Relaxed structures: K2PdBr4

The amount of Sb in K2PdBr4 was varied, by putting it in place of one Pd atom in cells of 56 and 28 atoms. In each cell the atoms and the lattice relaxed.

K2PdBr4 (P4/mmm), relaxed in r2SCAN+D3(BJ):
{"group": "P4/mmm", "cell": {"a": 7.364, "c": 4.222}, "sites": [["Br", "4j", 0.2359, 0.2359, 0], ["K", "2e", 0, 0.5, 0.5], ["Pd", "1a", 0, 0, 0]]}

Sb substituting for Pd in K2PdBr4 (P4/mmm), 12.5% Sb, spin-polarized, relaxed in PBE:
{"group": "I4mm", "cell": {"a": 15.207, "c": 17.506}, "sites": [["Br", "8c", 0.1149, 0.1149, 0.4989], ["Br", "8c", 0.115, 0.115, 0.7532], ["Br", "8c", 0.1207, 0.1207, 0.2366], ["Br", "8c", 0.1217, 0.1217, 0.0096], ["Br", "16e", 0.1141, 0.3842, 0.4982], ["Br", "16e", 0.1144, 0.3841, 0.7531], ["K", "8d", 0, 0.2438, 0.3696], ["K", "8d", 0, 0.2504, 0.6254], ["K", "8d", 0, 0.2507, 0.8773], ["K", "8d", 0, 0.2654, 0.1277], ["Pd", "2a", 0, 0, 0.2172], ["Pd", "2a", 0, 0, 0.4993], ["Pd", "2a", 0, 0, 0.7529], ["Pd", "4b", 0, 0.5, 0.2537], ["Pd", "4b", 0, 0.5, 0.4977], ["Sb", "2a", 0, 0, 0.0661]]}

Sb substituting for Pd in K2PdBr4 (P4/mmm), 12.5% Sb, spin-polarized, relaxed in r2SCAN+D3(BJ):
{"group": "I4mm", "cell": {"a": 14.838, "c": 16.736}, "sites": [["Br", "8c", 0.1171, 0.1171, 0.5004], ["Br", "8c", 0.1171, 0.1171, 0.7518], ["Br", "8c", 0.1232, 0.1232, 0.2395], ["Br", "8c", 0.1236, 0.1236, 0.0065], ["Br", "16e", 0.1162, 0.382, 0.4979], ["Br", "16e", 0.1164, 0.382, 0.7531], ["K", "8d", 0, 0.2441, 0.371], ["K", "8d", 0, 0.2497, 0.8767], ["K", "8d", 0, 0.2509, 0.6255], ["K", "8d", 0, 0.2634, 0.1274], ["Pd", "2a", 0, 0, 0.2208], ["Pd", "2a", 0, 0, 0.5012], ["Pd", "2a", 0, 0, 0.751], ["Pd", "4b", 0, 0.5, 0.254], ["Pd", "4b", 0, 0.5, 0.4971], ["Sb", "2a", 0, 0, 0.0646]]}
